Relaxed structures: Ge2As2Te5

Biaxial strain was applied to Ge2As2Te5 in the (0001) plane. Positive strain is tensile. Indices refer to the conventional cell of the ordered crystal (P-3m1). The atoms and the rest of the lattice relaxed, so that the only stress is the imposed one.

Ge2As2Te5 (P-3m1), -1.6% biaxial strain in the (0001) plane, relaxed in rev-vdW-DF2 (VASP):
{"group": "P-3m1", "cell": {"a": 4.083, "c": 16.976}, "sites": [["As", "2c", 0, 0, 0.1802], ["Ge", "2d", "1/3", "2/3", 0.3941], ["Te", "1b", 0, 0, 0.5], ["Te", "2d", "1/3", "2/3", 0.087], ["Te", "2d", "1/3", "2/3", 0.7092]]}

Ge2As2Te5 (P-3m1), -1.6% biaxial strain in the (0001) plane, relaxed in LDA (GPAW):
{"group": "P-3m1", "cell": {"a": 3.999, "c": 16.474}, "sites": [["As", "2c", 0, 0, 0.1789], ["Ge", "2d", "1/3", "2/3", 0.3937], ["Te", "1b", 0, 0, 0.5], ["Te", "2d", "1/3", "2/3", 0.0841], ["Te", "2d", "1/3", "2/3", 0.7101]]}

Ge2As2Te5 (P-3m1), -0.8% biaxial strain in the (0001) plane, relaxed in rev-vdW-DF2 (VASP):
{"group": "P-3m1", "cell": {"a": 4.116, "c": 16.816}, "sites": [["As", "2c", 0, 0, 0.1792], ["Ge", "2d", "1/3", "2/3", 0.3937], ["Te", "1b", 0, 0, 0.5], ["Te", "2d", "1/3", "2/3", 0.086], ["Te", "2d", "1/3", "2/3", 0.7099]]}

Ge2As2Te5 (P-3m1), -0.8% biaxial strain in the (0001) plane, relaxed in LDA (GPAW):
{"group": "P-3m1", "cell": {"a": 4.032, "c": 16.332}, "sites": [["As", "2c", 0, 0, 0.1781], ["Ge", "2d", "1/3", "2/3", 0.3934], ["Te", "1b", 0, 0, 0.5], ["Te", "2d", "1/3", "2/3", 0.0832], ["Te", "2d", "1/3", "2/3", 0.7107]]}

Ge2As2Te5 (P-3m1), +0.8% biaxial strain in the (0001) plane, relaxed in rev-vdW-DF2 (VASP):
{"group": "P-3m1", "cell": {"a": 4.182, "c": 16.534}, "sites": [["As", "2c", 0, 0, 0.1774], ["Ge", "2d", "1/3", "2/3", 0.3931], ["Te", "1b", 0, 0, 0.5], ["Te", "2d", "1/3", "2/3", 0.084], ["Te", "2d", "1/3", "2/3", 0.7112]]}

Ge2As2Te5 (P-3m1), +0.8% biaxial strain in the (0001) plane, relaxed in LDA (GPAW):
{"group": "P-3m1", "cell": {"a": 4.097, "c": 16.056}, "sites": [["As", "2c", 0, 0, 0.1765], ["Ge", "2d", "1/3", "2/3", 0.3929], ["Te", "1b", 0, 0, 0.5], ["Te", "2d", "1/3", "2/3", 0.0815], ["Te", "2d", "1/3", "2/3", 0.7118]]}

Ge2As2Te5 (P-3m1), +1.6% biaxial strain in the (0001) plane, relaxed in rev-vdW-DF2 (VASP):
{"group": "P-3m1", "cell": {"a": 4.215, "c": 16.389}, "sites": [["As", "2c", 0, 0, 0.1766], ["Ge", "2d", "1/3", "2/3", 0.3928], ["Te", "1b", 0, 0, 0.5], ["Te", "2d", "1/3", "2/3", 0.0831], ["Te", "2d", "1/3", "2/3", 0.7118]]}

Ge2As2Te5 (P-3m1), +1.6% biaxial strain in the (0001) plane, relaxed in LDA (GPAW):
{"group": "P-3m1", "cell": {"a": 4.129, "c": 15.923}, "sites": [["As", "2c", 0, 0, 0.1758], ["Ge", "2d", "1/3", "2/3", 0.3927], ["Te", "1b", 0, 0, 0.5], ["Te", "2d", "1/3", "2/3", 0.0808], ["Te", "2d", "1/3", "2/3", 0.7123]]}

Ge2As2Te5 (P-3m1), +1.6% biaxial strain in the (0001) plane, other dimensions held, relaxed in rev-vdW-DF2 (VASP):
{"group": "P-3m1", "cell": {"a": 4.215, "c": 16.682}, "sites": [["As", "2c", 0, 0, 0.1794], ["Ge", "2d", "1/3", "2/3", 0.3937], ["Te", "1b", 0, 0, 0.5], ["Te", "2d", "1/3", "2/3", 0.0873], ["Te", "2d", "1/3", "2/3", 0.7099]]}

Ge2As2Te5 (P-3m1), +1.6% biaxial strain in the (0001) plane, other dimensions held, relaxed in LDA (GPAW):
{"group": "P-3m1", "cell": {"a": 4.129, "c": 16.194}, "sites": [["As", "2c", 0, 0, 0.178], ["Ge", "2d", "1/3", "2/3", 0.3933], ["Te", "1b", 0, 0, 0.5], ["Te", "2d", "1/3", "2/3", 0.0843], ["Te", "2d", "1/3", "2/3", 0.7108]]}
